Monoclinic In3P2As from first principles

In3P2As was derived from Ga3P2As (C2/m; itself made from GaP by substitution) by replacing Ga by In.

How was it computed?
We optimised the atoms and lattice with plane-wave PBEsol in our DFT code, keeping the symmetry. We then ran the hybrid HSE06 (our DFT code) on the result.

Computing times, on virtual CPUs of a shared AMD EPYC server
Method | k-points | One run
PBEsol (our DFT code) | 7×7×7 | 3.8 min on 1 CPU
r2SCAN+D4 (our DFT code) | 7×7×7 | 1.7 min on 2 CPUs
r2SCAN-L (VASP) | 7×7×7 | not given
HSE06 (our DFT code) | 4×4×4 | 60 s on 4 CPUs
HSE12 (our DFT code) | 4×4×4 | 74 s on 4 CPUs
One run is the wall time to compute the 12-atom cell from scratch, at fixed geometry with those k-points, plus any analysis of its bands, orbitals and charges, which differs between methods.

The formation energy's elemental references include orthorhombic P. For the thermal conductivity, force constants were fitted to randomly displaced supercells, with k-meshes of their own, for the phonons' Boltzmann equation with three-phonon, four-phonon and isotope scattering. The crystal is perfect, ordered and at its 0 K volume, and conduction and scattering by electrons are left out. With PBEsol, half of about 90 measured crystals came within a fifth and nine in ten within a factor of 1.7, not counting the softest and most anharmonic, for which no value is given. A random alloy can conduct several times less than an ordered one, and tens of times less if its masses differ widely. A learned potential lacks long-range dipole forces, and is typically 10 to 25% from DFT.

Where are the atoms?
data_In3P2As
_symmetry_space_group_name_H-M 'C2/m'
_symmetry_Int_Tables_number 12
_cell_length_a 14.164
_cell_length_b 4.189
_cell_length_c 11.922
_cell_angle_alpha 90
_cell_angle_beta 115.96
_cell_angle_gamma 90
loop_
_atom_site_label
_atom_site_fract_x
_atom_site_fract_y
_atom_site_fract_z
P1 0.2585 0 0.1891
P2 0.071 0 0.4837
In1 0.2434 0 0.6863
In2 0.5809 0 0.3629
In3 0.9088 0 0.0168
As1 0.4057 0 0.1501

What does the calculation predict?
Band gap (eV): PBEsol gives 0.31, HSE06 gives 1.00
Formation energy (eV/atom): PBEsol gives −0.088
Volume per atom (Å³): PBEsol gives 26.50
Mean lattice thermal conductivity at 300 K (W/(m K)): PBEsol gives 14.4

In PBEsol the gap is direct; the valence edge is mainly P p and As p; the conduction edge is mainly In s and P s.

What is known of its stability?
At 0 K, PBEsol finds no imaginary vibration at the zone centre.